Relaxed structures: Ir2CuAl4

Films of Ir2CuAl4 were cut with (0001) or (10-11) faces. Each has the bulk's composition, and bare surfaces. Indices refer to the conventional cell of the ordered crystal (R-3m). The in-plane lattice was held at the bulk's, and all atoms relaxed.

The (0001) surface of Ir2CuAl4 (R-3m), 13.3 Å film, relaxed in r2SCAN:
14
Lattice="4.2122 0 0 -2.1061 3.6479 0 0 0 24.8509" pbc="T T F"
Al 2.106 1.216 6.642
Ir 0 0 7.544
Al 0 2.432 7.995
Cu 2.106 1.216 9.145
Al 0 0 10.097
Ir 0 2.432 10.651
Al 2.106 1.216 11.702
Al 0 2.432 13.149
Ir 2.106 1.216 14.2
Al 0 0 14.754
Cu 0 2.432 15.706
Al 2.106 1.216 16.855
Ir 0 0 17.307
Al 0 2.432 18.209

The (0001) surface of Ir2CuAl4 (R-3m), 13.3 Å film, relaxed in PBEsol:
14
Lattice="4.2073 0 0 -2.1037 3.6436 0 0 0 24.8509" pbc="T T F"
Al 2.104 1.215 6.631
Ir 0 0 7.542
Al 0 2.429 8.015
Cu 2.104 1.215 9.144
Al 0 0 10.094
Ir 0 2.429 10.649
Al 2.104 1.215 11.701
Al 0 2.429 13.15
Ir 2.104 1.215 14.202
Al 0 0 14.757
Cu 0 2.429 15.707
Al 2.104 1.215 16.836
Ir 0 0 17.309
Al 0 2.429 18.22

The (10-11) surface of Ir2CuAl4 (R-3m), 10.8 Å film, relaxed in r2SCAN:
21
Lattice="4.2122 0 0 -2.1061 6.7654 0 0 0 22.9439" pbc="T T F"
Al 0 1.335 6.557
Ir 2.106 5.725 7.114
Al 2.106 3.334 7.585
Cu 2.106 0.745 7.81
Al 0 4.996 8.259
Ir 0 2.479 8.729
Al 2.106 6.64 9.299
Al 2.106 2.099 10.052
Ir 0 6.358 10.605
Al 0 3.881 10.966
Cu 0 1.311 11.472
Al 2.106 5.508 11.978
Ir 2.106 3.03 12.339
Al 2.106 0.524 12.892
Al 0 2.748 13.644
Ir 0 0.144 14.215
Al 2.106 4.392 14.685
Cu 2.106 1.878 15.133
Al 0 6.055 15.359
Ir 0 3.663 15.83
Al 0 1.287 16.386

The (10-11) surface of Ir2CuAl4 (R-3m), 10.8 Å film, relaxed in PBEsol:
21
Lattice="4.2073 0 0 -2.1037 6.757 0 0 0 22.9439" pbc="T T F"
Al 0 1.362 6.508
Ir 2.104 5.756 7.133
Al 2.104 3.351 7.548
Cu 2.104 0.752 7.794
Al 0 5.012 8.278
Ir 0 2.486 8.699
Al 2.104 6.654 9.323
Al 2.104 2.1 10.02
Ir 0 6.364 10.634
Al 0 3.876 10.949
Cu 0 1.31 11.472
Al 2.104 5.5 11.995
Ir 2.104 3.012 12.31
Al 2.104 0.52 12.924
Al 0 2.722 13.621
Ir 0 0.134 14.245
Al 2.104 4.365 14.666
Cu 2.104 1.867 15.15
Al 0 6.026 15.396
Ir 0 3.621 15.811
Al 0 1.257 16.436
